Relaxed structures: Al15SnTe4Se4S8

A second Sn atom was put on Al sites at different distances from the first, in Sn-doped Al4TeSeS2. All runs used one cell of 32 atoms, in which the atoms and the lattice relaxed.

Al15SnTe4Se4S8 (P3m1), relaxed in PBE+D3(BJ):
{"group": "P3m1", "cell": {"a": 7.445, "c": 16.132}, "sites": [["Al", "1a", 0, 0, 0.1091], ["Al", "1b", "1/3", "2/3", 0.4193], ["Al", "1b", "1/3", "2/3", 0.5779], ["Al", "3d", 0.0033, 0.5017, 0.9305], ["Al", "3d", 0.3334, 0.1667, 0.5781], ["Al", "3d", 0.3337, 0.1668, 0.4194], ["Al", "3d", 0.5008, 0.0016, 0.088], ["S", "1a", 0, 0, 0.6393], ["S", "1c", "2/3", "1/3", 0.1494], ["S", "3d", 0.0002, 0.5001, 0.6394], ["S", "3d", 0.1704, 0.3407, 0.153], ["Se", "1a", 0, 0, 0.3465], ["Se", "3d", 0.5001, 0.0002, 0.3465], ["Sn", "1a", 0, 0, 0.9433], ["Te", "1c", "2/3", "1/3", 0.8423], ["Te", "3d", 0.1695, 0.3389, 0.8361]]}

Al7SnTe2Se2S4 (P3m1), close pair, relaxed in PBE+D3(BJ):
{"group": "P3m1", "cell": {"a": 7.545, "c": 16.359}, "sites": [["Al", "1b", "1/3", "2/3", 0.4181], ["Al", "1b", "1/3", "2/3", 0.575], ["Al", "3d", 0.0194, 0.5097, 0.0923], ["Al", "3d", 0.0276, 0.5138, 0.9323], ["Al", "3d", 0.3323, 0.1661, 0.5757], ["Al", "3d", 0.3329, 0.1664, 0.4192], ["S", "1a", 0, 0, 0.6357], ["S", "1c", "2/3", "1/3", 0.1355], ["S", "3d", 0.1882, 0.3764, 0.166], ["S", "3d", 0.5002, 0.0005, 0.6342], ["Se", "1a", 0, 0, 0.348], ["Se", "3d", 0.5008, 0.0017, 0.3492], ["Sn", "1a", 0, 0, 0.1101], ["Sn", "1a", 0, 0, 0.9245], ["Te", "1c", "2/3", "1/3", 0.8628], ["Te", "3d", 0.1752, 0.3503, 0.8278]]}

Al7SnTe2Se2S4 (Cm), middle pair, relaxed in PBE+D3(BJ):
{"group": "Cm", "cell": {"a": 12.767, "b": 7.377, "c": 16.489, "beta": 90.61}, "sites": [["Al", "2a", 0.1699, 0.5, 0.4261], ["Al", "2a", 0.1699, 0, 0.4261], ["Al", "2a", 0.1716, 0.5, 0.5817], ["Al", "2a", 0.1716, 0, 0.5817], ["Al", "2a", 0.3451, 0, 0.8952], ["Al", "2a", 0.3452, 0.5, 0.8952], ["Al", "4b", 0.0851, 0.2498, 0.0689], ["Al", "4b", 0.0997, 0.2499, 0.9138], ["Al", "4b", 0.4197, 0.25, 0.4264], ["Al", "4b", 0.4221, 0.25, 0.5816], ["S", "2a", 0.0158, 0.5, 0.8504], ["S", "2a", 0.0159, 0, 0.8503], ["S", "2a", 0.3361, 0.5, 0.3656], ["S", "2a", 0.3361, 0, 0.3656], ["S", "4b", 0.0854, 0.25, 0.3649], ["S", "4b", 0.2574, 0.25, 0.8396], ["Se", "2a", 0.3398, 0.5, 0.6536], ["Se", "2a", 0.3398, 0, 0.6536], ["Se", "4b", 0.0893, 0.25, 0.6543], ["Sn", "2a", 0.2885, 0.5, 0.0518], ["Sn", "2a", 0.2887, 0, 0.0519], ["Te", "2a", 0.4771, 0.5, 0.1433], ["Te", "2a", 0.4774, 0, 0.1433], ["Te", "4b", 0.2304, 0.2498, 0.1828]]}

Al7SnTe2Se2S4 (Cm), far pair, relaxed in PBE+D3(BJ):
{"group": "Cm", "cell": {"a": 12.853, "b": 7.475, "c": 16.365, "beta": 92.57}, "sites": [["Al", "2a", 0.1585, 0, 0.1101], ["Al", "2a", 0.2385, 0.5, 0.9232], ["Al", "2a", 0.3277, 0.5, 0.4204], ["Al", "2a", 0.3292, 0, 0.4188], ["Al", "2a", 0.3374, 0.5, 0.5768], ["Al", "2a", 0.3378, 0, 0.5759], ["Al", "4b", 0.0777, 0.2515, 0.4188], ["Al", "4b", 0.0865, 0.2513, 0.5756], ["Al", "4b", 0.3969, 0.2331, 0.0931], ["Al", "4b", 0.4248, 0.2234, 0.9371], ["S", "2a", 0.1726, 0, 0.6346], ["S", "2a", 0.1737, 0.5, 0.6371], ["S", "2a", 0.4596, 0, 0.1728], ["S", "2a", 0.4859, 0.5, 0.1397], ["S", "4b", 0.236, 0.2564, 0.1533], ["S", "4b", 0.424, 0.2499, 0.6375], ["Se", "2a", 0.1571, 0, 0.3482], ["Se", "2a", 0.1574, 0.5, 0.3471], ["Se", "4b", 0.4066, 0.2521, 0.3478], ["Sn", "2a", 0.1281, 0.5, 0.0647], ["Sn", "2a", 0.1911, 0, 0.9426], ["Te", "2a", 0.0387, 0.5, 0.8551], ["Te", "2a", 0.4981, 0.5, 0.8597], ["Te", "4b", 0.2684, 0.2314, 0.8235]]}
